Computed properties of Mg2Cd5S5Se2 (Cm)

The starting structure is that of CdS (F-43m), with 2/7 of the Cd replaced by Mg and 2/7 of the S replaced by Se in one ordered arrangement.

VASP relaxed the cell in r2SCAN, with PBE PAW potentials (Mg, S, Se, Cd), a 450 eV cutoff, Gaussian smearing of 0.02 eV. That geometry also served for the hybrid HSE06 (VASP). A copy was also relaxed with PBEsol (VASP).

Computing times, on virtual CPUs of a shared Intel Xeon server
Method | k-points | One run
r2SCAN (VASP) | 6×6×2 | 4.3 min on 12 CPUs
PBEsol (VASP) | 6×6×2 | 3.7 min on 2 CPUs
TPSS (VASP) | 6×6×2 | 6.4 min on 4 CPUs
TASK (VASP) | 6×6×2 | 15 min on 2 CPUs
r2SCANh (VASP) | 4×4×1 | 5.2 min on 16 CPUs
HSE06 (VASP) | 4×4×1 | 5.4 min on 16 CPUs
One run is the wall time to compute the 14-atom cell from scratch, at fixed geometry with those k-points, plus any analysis of its bands, orbitals and charges, which differs between methods.

The formation energy's elemental references include the S8 molecule. Optical values are for the mean permittivity over polarisations, from direct transitions, broadened by 0.1 eV or more, and lack excitons, local fields and phonons. They have a k-mesh of their own (8×8×4), which can leave them a few per cent off. For HSE06 they come from the transitions of r2SCAN, all moved by the difference between the direct gaps, which can jump by a few tenths of an eV where that gap changes its k-point or its bands. The onset of absorption is not the band gap. In tests on known crystals, it was typically 23% too low in PBEsol and 8% too low in r2SCAN, but 9% too high with the hybrid HSE06.

The crystal is monoclinic (Cm). Its primitive cell in fractional coordinates:
a, b, c = 7.21, 7.21, 12.465 Å; α, β, γ = 95.17°, 95.17°, 33.61°
Mg 0.9982 0.9982 0.9836
Mg 0.425 0.425 0.7162
S 0.3933 0.3933 0.3243
S 0.9579 0.9579 0.6202
S 0.5307 0.5307 0.8869
S 0.2539 0.2539 0.7559
S 0.8308 0.8308 0.032
Se 0.107 0.107 0.162
Se 0.6758 0.6758 0.4674
Cd 0.5694 0.5694 0.2804
Cd 0.1372 0.1372 0.5854
Cd 0.7128 0.7128 0.8613
Cd 0.2958 0.2958 0.1404
Cd 0.8623 0.8623 0.4339

Property | r2SCAN | HSE06 | PBEsol
Band gap (eV) | 1.73 | 2.24 | 1.18
Formation energy (eV/atom) | −1.016 | n/a | −0.818
Volume per atom (Å³) | 25.50 | n/a | 25.04
Onset of strong absorption (10 per μm), in eV | 3.29 | 3.60 | 2.80

In r2SCAN the gap is direct; the valence edge is mainly Se p and S p; the conduction edge is mainly Cd s and S s. TASK in the program VASP disagrees on the band gap, giving 2.81 eV.

At 0 K, the machine-learned potential PET-OMat-S finds no imaginary vibration in a supercell of 56 atoms.